Relaxed structures: Ti3NbSi8

In Ti3NbSi8, one Ti atom in 6 (site 1 of 2) was replaced by Mn, Mo or Hf. All runs used one cell of 24 atoms, in which the atoms and the lattice relaxed.

Mn substituting for Ti (site 1 of 2) in Ti3NbSi8 (Cm), 1 in 6, spin-polarized, relaxed in PBE:
24
Lattice="-7.0538 -0.0023 0.0009 -0.0023 -7.1843 0.0004 1.7637 3.5924 6.808" pbc="T T T"
Si -4.375 -3.632 0.866
Si -0.916 -3.626 0.853
Si -4.327 0.039 0.852
Si -0.963 0.039 0.878
Ti -6.171 -5.404 1.376
Ti -6.172 -1.792 1.376
Ti -2.649 -1.817 1.396
Mn -2.646 -5.349 1.613
Si -6.153 -0.002 3.349
Si -2.662 0.008 3.337
Si -0.883 -5.377 3.376
Si -6.181 -3.596 3.351
Si -2.637 -3.595 3.36
Si -4.41 -1.788 3.362
Si -0.882 -1.81 3.364
Si -4.409 1.782 3.379
Nb -0.885 0.015 5.342
Nb -4.411 -3.595 5.35
Ti -0.886 -3.611 5.36
Ti -4.41 -0.005 5.364
Si -2.627 -1.8 6.025
Si 0.859 -1.805 6.04
Si -2.64 1.791 6.072
Si 0.874 1.798 6.071

Mo substituting for Ti (site 1 of 2) in Ti3NbSi8 (Cm), 1 in 6, relaxed in PBE:
24
Lattice="-7.087 0.0008 0.0016 0.0008 -7.1824 -0.0022 1.7698 3.5931 6.8474" pbc="T T T"
Si -4.441 -3.597 0.837
Si -0.875 -3.604 0.827
Si -4.407 0.008 0.823
Si -0.91 0.014 0.85
Ti -6.19 -5.394 1.422
Ti -6.2 -1.786 1.408
Ti -2.659 -1.813 1.413
Mo -2.674 -5.373 1.519
Si -0.87 -5.371 3.426
Si -2.646 -3.58 3.408
Si 0.874 -3.596 3.385
Si -4.427 -1.784 3.384
Si -0.886 -1.805 3.381
Si -6.185 0.003 3.383
Si -2.678 -0.009 3.4
Si -4.447 1.784 3.44
Nb -4.427 -3.587 5.391
Ti -0.888 -3.577 5.402
Ti -4.43 0.001 5.41
Nb -0.885 -0.007 5.381
Si -2.656 -1.791 6.057
Si 0.885 -1.798 6.052
Si -2.648 1.795 6.072
Si 0.874 1.802 6.09

Hf substituting for Ti (site 1 of 2) in Ti3NbSi8 (Cm), 1 in 6, relaxed in PBE:
24
Lattice="-7.1384 0.0007 -0.0002 0.0007 -7.2182 -0.0011 1.7844 3.6099 6.8939" pbc="T T T"
Si -4.516 -3.582 0.815
Si -0.837 -3.585 0.807
Si -4.489 -0.028 0.806
Si -0.865 -0.026 0.819
Ti -6.247 -5.42 1.447
Hf -2.676 -5.406 1.414
Ti -6.247 -1.796 1.447
Ti -2.678 -1.811 1.439
Si 0.879 -3.604 3.422
Si -4.465 -1.794 3.427
Si -0.887 -1.813 3.432
Si -6.236 -0.003 3.423
Si -0.869 -5.4 3.466
Si -2.66 -3.587 3.452
Si -2.69 -0.02 3.455
Si -4.484 1.793 3.459
Nb -4.463 -3.61 5.437
Nb -0.888 -0.005 5.442
Ti -0.889 -3.602 5.46
Ti -4.465 0.002 5.454
Si -2.7 -1.8 6.104
Si 0.915 -1.804 6.099
Si -2.677 1.803 6.089
Si 0.893 1.807 6.097
